Relaxed structures: NbS2

Sheets with different numbers of (0001) layers were taken from layered NbS2, stacked as in the bulk. Each sheet stands free in vacuum, and its atoms and in-plane lattice relaxed.

NbS2 (R3m), relaxed in rev-vdW-DF2 (VASP):
{"group": "R3m", "cell": {"a": 3.322, "c": 18.057}, "sites": [["Nb", "3a", 0, 0, 0.0004], ["S", "3a", 0, 0, 0.58], ["S", "3a", 0, 0, 0.7536]]}

NbS2 (R3m), relaxed in optB88-vdW (CP2K):
{"group": "R3m", "cell": {"a": 3.358, "c": 18.298}, "sites": [["Nb", "3a", 0, 0, 0.9996], ["S", "3a", 0, 0, 0.2473], ["S", "3a", 0, 0, 0.4191]]}

A sheet of NbS2 (R3m), 1 layer, relaxed in rev-vdW-DF2 (VASP):
3
Lattice="3.3254 0 0 -1.6627 2.8799 0 0 0 16.1353" pbc="T T F"
S 1.663 0.96 6.501
Nb 0 0 8.066
S 1.663 0.96 9.632

A sheet of NbS2 (R3m), 1 layer, relaxed in r2SCAN+rVV10 (VASP):
3
Lattice="3.3403 0 0 -1.6702 2.8928 0 0 0 16.1353" pbc="T T F"
S 1.67 0.964 6.514
Nb 0 0 8.066
S 1.67 0.964 9.618

A sheet of NbS2 (R3m), 1 layer, relaxed in optB88-vdW (CP2K):
3
Lattice="3.358 0 0 -1.679 2.9081 0 0 0 16.1353" pbc="T T F"
S 1.679 0.969 6.495
Nb 0 0 8.066
S 1.679 0.969 9.638

A sheet of NbS2 (R3m), 2 layers, relaxed in rev-vdW-DF2 (VASP):
6
Lattice="3.3231 0 0 -1.6616 2.8779 0 0 0 22.1545" pbc="T T F"
S 1.662 0.959 6.484
Nb 0 0 8.052
S 1.662 0.959 9.618
S 0 0 12.534
Nb 0 1.919 14.097
S 0 0 15.669

A sheet of NbS2 (R3m), 2 layers, relaxed in r2SCAN+rVV10 (VASP):
6
Lattice="3.3386 0 0 -1.6693 2.8913 0 0 0 22.1545" pbc="T T F"
S 1.669 0.964 6.468
Nb 0 0 8.022
S 1.669 0.964 9.573
S 0 0 12.579
Nb 0 1.928 14.128
S 0 0 15.684

A sheet of NbS2 (R3m), 2 layers, relaxed in optB88-vdW (CP2K):
6
Lattice="3.3577 0 0 -1.6789 2.9079 0 0 0 22.1545" pbc="T T F"
S 1.679 0.969 6.445
Nb 0 0 8.017
S 1.679 0.969 9.589
S 0 0 12.563
Nb 0 1.939 14.132
S 0 0 15.708

A sheet of NbS2 (R3m), 3 layers, relaxed in rev-vdW-DF2 (VASP):
9
Lattice="3.3226 0 0 -1.6613 2.8774 0 0 0 28.1737" pbc="T T F"
S 1.661 0.959 6.467
Nb 0 0 8.037
S 1.661 0.959 9.603
S 0 0 12.519
Nb 0 1.918 14.083
S 0 0 15.655
S 0 1.918 18.569
Nb 1.661 0.959 20.131
S 0 1.918 21.705

A sheet of NbS2 (R3m), 3 layers, relaxed in optB88-vdW (CP2K):
9
Lattice="3.3578 0 0 -1.6789 2.908 0 0 0 28.1737" pbc="T T F"
S 1.679 0.969 6.401
Nb 0 0 7.974
S 1.679 0.969 9.546
S 0 0 12.514
Nb 0 1.939 14.083
S 0 0 15.659
S 0 1.939 18.626
Nb 1.679 0.969 20.194
S 0 1.939 21.771

A sheet of NbS2 (R3m), 5 layers, relaxed in rev-vdW-DF2 (VASP):
15
Lattice="3.322 0 0 -1.661 2.8769 0 0 0 40.212" pbc="T T F"
S 1.661 0.959 6.437
Nb 0 0 8.006
S 1.661 0.959 9.572
S 0 0 12.494
Nb 0 1.918 14.059
S 0 0 15.63
S 0 1.918 18.539
Nb 1.661 0.959 20.103
S 0 1.918 21.675
S 1.661 0.959 24.583
Nb 0 0 26.147
S 1.661 0.959 27.72
S 0 0 30.635
Nb 0 1.918 32.197
S 0 0 33.772

A sheet of NbS2 (R3m), 5 layers, relaxed in optB88-vdW (CP2K):
15
Lattice="3.3579 0 0 -1.679 2.9081 0 0 0 40.212" pbc="T T F"
S 1.679 0.969 6.322
Nb 0 0 7.895
S 1.679 0.969 9.467
S 0 0 12.431
Nb 0 1.939 14
S 0 0 15.576
S 0 1.939 18.532
Nb 1.679 0.969 20.1
S 0 1.939 21.677
S 1.679 0.969 24.635
Nb 0 0 26.204
S 1.679 0.969 27.781
S 0 0 30.745
Nb 0 1.939 32.313
S 0 0 33.891
